Relaxed structures: TaNb5C6

Biaxial strain was applied to TaNb5C6 in the (0001) plane. Positive strain is tensile. The atoms and the rest of the lattice relaxed, so that the only stress is the imposed one.

TaNb5C6 (R32), -0.5% biaxial strain in the (0001) plane, relaxed in r2SCAN (VASP):
{"group": "R32", "cell": {"a": 6.375, "c": 13.342}, "sites": [["C", "3b", 0, 0, 0.5], ["C", "6c", 0, 0, 0.1657], ["C", "9d", 0, 0.332, 0], ["Nb", "6c", 0, 0, 0.3328], ["Nb", "9e", 0, 0.3328, 0.5], ["Ta", "3a", 0, 0, 0]]}

TaNb5C6 (R32), -0.5% biaxial strain in the (0001) plane, relaxed in PBEsol (VASP):
{"group": "R32", "cell": {"a": 6.342, "c": 13.227}, "sites": [["C", "3b", 0, 0, 0.5], ["C", "6c", 0, 0, 0.1659], ["C", "9d", 0, 0.3325, 0], ["Nb", "6c", 0, 0, 0.3329], ["Nb", "9e", 0, 0.3329, 0.5], ["Ta", "3a", 0, 0, 0]]}

TaNb5C6 (R32), -1% biaxial strain in the (0001) plane, relaxed in r2SCAN (VASP):
{"group": "R32", "cell": {"a": 6.343, "c": 13.367}, "sites": [["C", "3b", 0, 0, 0.5], ["C", "6c", 0, 0, 0.1656], ["C", "9d", 0, 0.3321, 0], ["Nb", "6c", 0, 0, 0.3328], ["Nb", "9e", 0, 0.3328, 0.5], ["Ta", "3a", 0, 0, 0]]}

TaNb5C6 (R32), -1% biaxial strain in the (0001) plane, relaxed in PBEsol (VASP):
{"group": "R32", "cell": {"a": 6.31, "c": 13.25}, "sites": [["C", "3b", 0, 0, 0.5], ["C", "6c", 0, 0, 0.1659], ["C", "9d", 0, 0.3326, 0], ["Nb", "6c", 0, 0, 0.3329], ["Nb", "9e", 0, 0.3329, 0.5], ["Ta", "3a", 0, 0, 0]]}

TaNb5C6 (R32), -1.5% biaxial strain in the (0001) plane, relaxed in r2SCAN (VASP):
{"group": "R32", "cell": {"a": 6.311, "c": 13.393}, "sites": [["C", "3b", 0, 0, 0.5], ["C", "6c", 0, 0, 0.1656], ["C", "9d", 0, 0.3323, 0], ["Nb", "6c", 0, 0, 0.3327], ["Nb", "9e", 0, 0.3328, 0.5], ["Ta", "3a", 0, 0, 0]]}

TaNb5C6 (R32), -1.5% biaxial strain in the (0001) plane, relaxed in PBEsol (VASP):
{"group": "R32", "cell": {"a": 6.278, "c": 13.273}, "sites": [["C", "3b", 0, 0, 0.5], ["C", "6c", 0, 0, 0.1659], ["C", "9d", 0, 0.3328, 0], ["Nb", "6c", 0, 0, 0.3328], ["Nb", "9e", 0, 0.3329, 0.5], ["Ta", "3a", 0, 0, 0]]}

TaNb5C6 (R32), -1.5% biaxial strain in the (0001) plane, other dimensions held, relaxed in r2SCAN (VASP):
{"group": "R32", "cell": {"a": 6.311, "c": 13.315}, "sites": [["C", "3b", 0, 0, 0.5], ["C", "6c", 0, 0, 0.1657], ["C", "9d", 0, 0.3323, 0], ["Nb", "6c", 0, 0, 0.3328], ["Nb", "9e", 0, 0.3328, 0.5], ["Ta", "3a", 0, 0, 0]]}

TaNb5C6 (R32), -1.5% biaxial strain in the (0001) plane, other dimensions held, relaxed in PBEsol (VASP):
{"group": "R32", "cell": {"a": 6.278, "c": 13.205}, "sites": [["C", "3b", 0, 0, 0.5], ["C", "6c", 0, 0, 0.1659], ["C", "9d", 0, 0.3327, 0], ["Nb", "6c", 0, 0, 0.3329], ["Nb", "9e", 0, 0.3329, 0.5], ["Ta", "3a", 0, 0, 0]]}
